Relaxed structures: ScCu2InO4

One point defect at a time was put into ScCu2InO4: Sc vacancy; Cu vacancy. The perfect cell has 32 atoms. Its lattice was held, and the atoms relaxed.

A neutral Cu vacancy in ScCu2InO4 (P-3m1), 32-atom cell, spin-polarized, relaxed in PBEsol (VASP):
{"group": "P3m1", "cell": {"a": 6.512, "c": 11.443}, "sites": [["Cu", "1b", "1/3", "2/3", 0.2466], ["Cu", "3d", 0.002, 0.501, 0.7545], ["Cu", "3d", 0.3587, 0.1794, 0.2447], ["In", "1c", "2/3", "1/3", 0.502], ["In", "3d", 0.1641, 0.3281, 0.5014], ["O", "1a", 0, 0, 0.5896], ["O", "1a", 0, 0, 0.923], ["O", "1b", "1/3", "2/3", 0.089], ["O", "1b", "1/3", "2/3", 0.4066], ["O", "3d", 0.0005, 0.5002, 0.596], ["O", "3d", 0.0018, 0.5009, 0.9117], ["O", "3d", 0.3408, 0.1704, 0.4027], ["O", "3d", 0.3414, 0.1707, 0.0875], ["Sc", "1c", "2/3", "1/3", 0.9971], ["Sc", "3d", 0.1633, 0.3265, 0.9985]]}
